VW5N6 (P-6m2)

This crystal was derived from NbW5N6 (P-6m2; itself made from WN by substitution) by replacing Nb by V.

How was it computed?
The geometry is from PBE (VASP, 520 eV cutoff) under symmetry constraints. Values from the machine-learned potential SevenNet-l3i5 follow a separate relaxation.

Computing times, on virtual CPUs of a shared server
Method | k-points | One run
PBE (VASP) | 12×12×2 | 4.6 min on 1 CPU
SevenNet-l3i5 | n/a | 1.3 s on 1 CPU
One run is the wall time to compute the 12-atom cell from scratch, at fixed geometry with those k-points, plus any analysis of its bands, orbitals and charges, which differs between methods.

The density of states is a broadened average over interpolated bands, and can be 20% or more from the value at the Fermi level itself.

Where are the atoms?
data_VW5N6
_symmetry_space_group_name_H-M 'P-6m2'
_symmetry_Int_Tables_number 187
_cell_length_a 2.859
_cell_length_b 2.859
_cell_length_c 17.142
_cell_angle_alpha 90
_cell_angle_beta 90
_cell_angle_gamma 120
loop_
_atom_site_label
_atom_site_fract_x
_atom_site_fract_y
_atom_site_fract_z
N1 0.6667 0.3333 0.257
N2 0.6667 0.3333 0.0851
N3 0.6667 0.3333 0.4221
V1 0 0 0.5
W1 0 0 0.1699
W2 0 0 0
W3 0 0 0.3399

What does the calculation predict?
Property | PBE | SevenNet-l3i5
Formation energy (eV/atom) | −0.290 | −0.311
Volume per atom (Å³) | 10.11 | 10.15
Density of states within 0.4 eV of E_F (states/eV per atom) | 0.50 | n/a

It has no band gap in PBE, and the states at the Fermi level are mainly W d. Local-orbital PBE in the program SIESTA disagrees on the formation energy, giving −0.505 eV/atom.

What is known of its stability?
At 0 K, SevenNet-l3i5 finds it unstable against strain.